MgSn2Se3 (Immm)

This crystal was modelled from CaSn2Se3 (Immm) by replacing Ca by Mg.

VASP relaxed the cell in r2SCAN, with PBE PAW potentials (Mg, Se, Sn_d), a 450 eV cutoff, Gaussian smearing of 0.1 eV. That geometry also served for the hybrid HSE06 (VASP). A copy was also relaxed with PBEsol (VASP) and the machine-learned potential PET-OMat-S.

Computing times, on virtual CPUs of a shared Intel Xeon server
Method | k-points | One run
r2SCAN (VASP) | 8×8×8 | not given
r2SCAN (GPAW) | 8×8×8 | 6.3 min on 8 CPUs
PBEsol (VASP) | 8×8×8 | not given
HSE06 (VASP) | 8×8×8 | not given
M06-HF (VASP) | 5×5×5 | not given
PET-OMat-S | n/a | under 1 s on 1 CPU
One run is the wall time to compute the 6-atom cell from scratch, at fixed geometry with those k-points, plus any analysis of its bands, orbitals and charges, which differs between methods. HSE06 (VASP) takes its exact exchange from every second k-point along each axis.

The HSE06 k-mesh misses a band edge, which was reached by a step of 0.17 eV along the r2SCAN bands.

Property | r2SCAN | HSE06 | PBEsol | PET-OMat-S
Band gap (eV) | 0.28 | 0.44 | 0.04 | n/a
Formation energy (eV/atom) | −0.711 | n/a | −0.675 | −0.664
Volume per atom (Å³) | 25.35 | n/a | 24.67 | 25.81

M06-HF typically makes a semiconductor's gap 4.5 eV too wide. The hybrid M06-HF in the program VASP disagrees on the band gap, giving 4.12 eV.

At 0 K, PET-OMat-S finds it unstable against strain.

The crystal is orthorhombic (Immm). Its primitive cell in POSCAR format:
MgSn2Se3
1.0
-4.1036 0 0
0 5.9273 0
2.0518 -2.9637 -6.2524
Mg Se Sn
1 3 2
Direct
0 0 0
0 0.5 0
0.3519 0.8519 0.7038
0.6481 0.1481 0.2962
0.6658 0.6658 0.3316
0.3342 0.3342 0.6684

Mg has 6 Se at 2.76 to 2.96 Å; Sn has 6 Se at 2.92 to 3.10 Å.